V6AuSi (Pm-3)

V6AuSi was modelled from V6PtSi (Pm-3; itself made from Mo3Pt by substitution) by replacing Pt by Au.

How was it computed?
VASP relaxed the cell in PBE, with PBE PAW potentials (Si, V_sv, Au), a 500 eV cutoff, Gaussian smearing of 0.1 eV. That geometry also served for r2SCAN (GPAW) and LDA (GPAW). A copy was also relaxed with the machine-learned potential MACE-MPA-0.

Computing times, on virtual CPUs of a shared server
Method | k-points | One run
PBE (VASP) | 8×8×8 | not given
LDA (GPAW) | 8×8×8 | 2.5 min on 6 CPUs
r2SCAN (GPAW) | 8×8×8 | 5.8 min on 8 CPUs
MACE-MPA-0 | n/a | under 1 s on 1 CPU
One run is the wall time to compute the 8-atom cell from scratch, at fixed geometry with those k-points, plus any analysis of its bands, orbitals and charges, which differs between methods.

The density of states is a broadened average over interpolated bands, and can be 20% or more from the value at the Fermi level itself. The spins were started parallel, and another order may lie lower.

Where are the atoms?
Cubic, Pm-3 (No. 200), with a = 4.792 Å
Si 1a (0, 0, 0)
V 6g (0, 0.242, 1/2)
Au 1b (1/2, 1/2, 1/2)

What is known of its stability?
At 0 K, MACE-MPA-0 finds no imaginary vibration in a supercell of 64 atoms.

What does the calculation predict?
Property | Method and value
Formation energy (eV/atom) | PBE gives −0.247, MACE-MPA-0 gives −0.247
Spin moment per atom (μB) | PBE gives 0.25, r2SCAN gives 0.41, LDA gives 0.00
Volume per atom (Å³) | PBE gives 13.76, MACE-MPA-0 gives 13.70
Bulk modulus (GPa) | MACE-MPA-0 gives 160
Density of states at E_F (states/eV per atom) | PBE gives 1.54, r2SCAN gives 0.91, LDA gives 1.84

It has no band gap in PBE, and the states at the Fermi level are mainly V d.